Computed properties of Sn3GeRuP4 (P1)

Sn3GeRuP4 was built from Ge4RuP4 (P1) by replacing 75% of the Ge by Sn in an ordered pattern.

Our DFT code relaxed the cell in HSE06, with our DFT code's soft PAW datasets, plane waves to 420 eV, Gaussian smearing of 0.02 eV, and energies, forces and stresses corrected to twice the k-points along each axis by r2SCAN's change. A copy was also relaxed with r2SCAN (our DFT code) and the machine-learned potential PET-MAD-S 1.6.

Computing times, on virtual CPUs of a shared AMD EPYC server
Method | k-points | One run
HSE06 (our DFT code) | 4×3×3 | 1.8 min on 1 CPU
r2SCAN (our DFT code) | 6×5×4 | 1.8 min on 1 CPU
LAK (VASP) | 6×5×4 | not given
PET-MAD-S 1.6 | n/a | under 1 s on 1 CPU
One run is the wall time to compute the 9-atom cell from scratch, at fixed geometry with those k-points, plus any analysis of its bands, orbitals and charges, which differs between methods. Semilocal runs correct the energies, forces and stresses of HSE06 (our DFT code) for a coarse k-mesh, and a single run's time leaves them out.

The formation energy's elemental references include orthorhombic P. The HSE06 k-mesh is coarse, which can put its gap about 0.05 eV off.

data_Sn3GeRuP4
_symmetry_space_group_name_H-M 'P1'
_symmetry_Int_Tables_number 1
_cell_length_a 5.306
_cell_length_b 6.011
_cell_length_c 6.665
_cell_angle_alpha 85.28
_cell_angle_beta 68.71
_cell_angle_gamma 71.11
loop_
_atom_site_label
_atom_site_fract_x
_atom_site_fract_y
_atom_site_fract_z
P1 0.1678 0.9901 0.2962
P2 0.308 0.2033 0.7787
P3 0.658 0.3943 0.1161
P4 0.749 0.6272 0.5453
Sn1 0.2442 0.3326 0.4246
Sn2 0.3472 0.5817 0.8892
Ge1 0.6693 0.7712 0.2189
Sn3 0.8375 0.9611 0.6891
Ru1 0.9936 0.0053 0.0119

Property | Method and value
Band gap (eV) | HSE06 gives 1.42, r2SCAN gives 0.88
Formation energy (eV/atom) | HSE06 gives −0.215, r2SCAN gives −0.178, PET-MAD-S 1.6 gives −0.210
Volume per atom (Å³) | HSE06 gives 20.81, r2SCAN gives 21.05, PET-MAD-S 1.6 gives 21.11
Bulk modulus (GPa) | PET-MAD-S 1.6 gives 91

In HSE06 the gap is direct.

At 0 K, HSE06 finds no imaginary vibration at the zone centre. Its HSE06 energy of mixing from Ge4RuP4 and Sn4RuP4 in the P1 structure is +27 meV/atom.